Relaxed structures: MgGe2ZrO5

Biaxial strain was applied to MgGe2ZrO5 in the (0001) plane. Positive strain is tensile. Indices refer to the conventional cell of the ordered crystal (P3m1). The atoms and the rest of the lattice relaxed, so that the only stress is the imposed one.

MgGe2ZrO5 (P3m1), -0.75% biaxial strain in the (0001) plane, relaxed in r2SCAN+rVV10:
{"group": "P3m1", "cell": {"a": 3.182, "c": 15.393}, "sites": [["Ge", "1b", "1/3", "2/3", 0.9118], ["Ge", "1c", "2/3", "1/3", 0.164], ["Mg", "1a", 0, 0, 0.3874], ["O", "1a", 0, 0, 0.9695], ["O", "1b", "1/3", "2/3", 0.2215], ["O", "1b", "1/3", "2/3", 0.5864], ["O", "1c", "2/3", "1/3", 0.3946], ["O", "1c", "2/3", "1/3", 0.7154], ["Zr", "1a", 0, 0, 0.6493]]}

MgGe2ZrO5 (P3m1), -0.75% biaxial strain in the (0001) plane, relaxed in rVV10:
{"group": "P3m1", "cell": {"a": 3.241, "c": 15.14}, "sites": [["Ge", "1b", "1/3", "2/3", 0.9104], ["Ge", "1c", "2/3", "1/3", 0.1586], ["Mg", "1a", 0, 0, 0.3864], ["O", "1a", 0, 0, 0.9702], ["O", "1b", "1/3", "2/3", 0.2183], ["O", "1b", "1/3", "2/3", 0.5883], ["O", "1c", "2/3", "1/3", 0.3971], ["O", "1c", "2/3", "1/3", 0.7196], ["Zr", "1a", 0, 0, 0.6511]]}

MgGe2ZrO5 (P3m1), +0.75% biaxial strain in the (0001) plane, relaxed in r2SCAN+rVV10:
{"group": "P3m1", "cell": {"a": 3.23, "c": 15.134}, "sites": [["Ge", "1b", "1/3", "2/3", 0.9132], ["Ge", "1c", "2/3", "1/3", 0.1638], ["Mg", "1a", 0, 0, 0.3853], ["O", "1a", 0, 0, 0.9701], ["O", "1b", "1/3", "2/3", 0.2203], ["O", "1b", "1/3", "2/3", 0.5882], ["O", "1c", "2/3", "1/3", 0.3923], ["O", "1c", "2/3", "1/3", 0.7163], ["Zr", "1a", 0, 0, 0.6505]]}

MgGe2ZrO5 (P3m1), +0.75% biaxial strain in the (0001) plane, relaxed in rVV10:
{"group": "P3m1", "cell": {"a": 3.29, "c": 14.871}, "sites": [["Ge", "1b", "1/3", "2/3", 0.9118], ["Ge", "1c", "2/3", "1/3", 0.158], ["Mg", "1a", 0, 0, 0.3846], ["O", "1a", 0, 0, 0.9707], ["O", "1b", "1/3", "2/3", 0.2166], ["O", "1b", "1/3", "2/3", 0.5902], ["O", "1c", "2/3", "1/3", 0.3951], ["O", "1c", "2/3", "1/3", 0.7207], ["Zr", "1a", 0, 0, 0.6523]]}

MgGe2ZrO5 (P3m1), +1.5% biaxial strain in the (0001) plane, relaxed in r2SCAN+rVV10 (doubtful):
{"group": "P3m1", "cell": {"a": 3.254, "c": 14.985}, "sites": [["Ge", "1b", "1/3", "2/3", 0.914], ["Ge", "1c", "2/3", "1/3", 0.164], ["Mg", "1a", 0, 0, 0.3838], ["O", "1a", 0, 0, 0.9705], ["O", "1b", "1/3", "2/3", 0.2199], ["O", "1b", "1/3", "2/3", 0.589], ["O", "1c", "2/3", "1/3", 0.3907], ["O", "1c", "2/3", "1/3", 0.7169], ["Zr", "1a", 0, 0, 0.6511]]}

MgGe2ZrO5 (P3m1), +1.5% biaxial strain in the (0001) plane, relaxed in rVV10:
{"group": "P3m1", "cell": {"a": 3.314, "c": 14.718}, "sites": [["Ge", "1b", "1/3", "2/3", 0.9124], ["Ge", "1c", "2/3", "1/3", 0.1581], ["Mg", "1a", 0, 0, 0.3834], ["O", "1a", 0, 0, 0.9708], ["O", "1b", "1/3", "2/3", 0.216], ["O", "1b", "1/3", "2/3", 0.5911], ["O", "1c", "2/3", "1/3", 0.3939], ["O", "1c", "2/3", "1/3", 0.7214], ["Zr", "1a", 0, 0, 0.6529]]}

MgGe2ZrO5 (P3m1), +1.5% biaxial strain in the (0001) plane, other dimensions held, relaxed in r2SCAN+rVV10:
{"group": "P3m1", "cell": {"a": 3.254, "c": 15.273}, "sites": [["Ge", "1b", "1/3", "2/3", 0.9143], ["Ge", "1c", "2/3", "1/3", 0.1645], ["Mg", "1a", 0, 0, 0.3838], ["O", "1a", 0, 0, 0.9697], ["O", "1b", "1/3", "2/3", 0.2194], ["O", "1b", "1/3", "2/3", 0.5905], ["O", "1c", "2/3", "1/3", 0.39], ["O", "1c", "2/3", "1/3", 0.7161], ["Zr", "1a", 0, 0, 0.6517]]}

MgGe2ZrO5 (P3m1), +1.5% biaxial strain in the (0001) plane, other dimensions held, relaxed in rVV10:
{"group": "P3m1", "cell": {"a": 3.314, "c": 15.004}, "sites": [["Ge", "1b", "1/3", "2/3", 0.9126], ["Ge", "1c", "2/3", "1/3", 0.1582], ["Mg", "1a", 0, 0, 0.3839], ["O", "1a", 0, 0, 0.9699], ["O", "1b", "1/3", "2/3", 0.215], ["O", "1b", "1/3", "2/3", 0.5928], ["O", "1c", "2/3", "1/3", 0.3932], ["O", "1c", "2/3", "1/3", 0.7207], ["Zr", "1a", 0, 0, 0.6537]]}
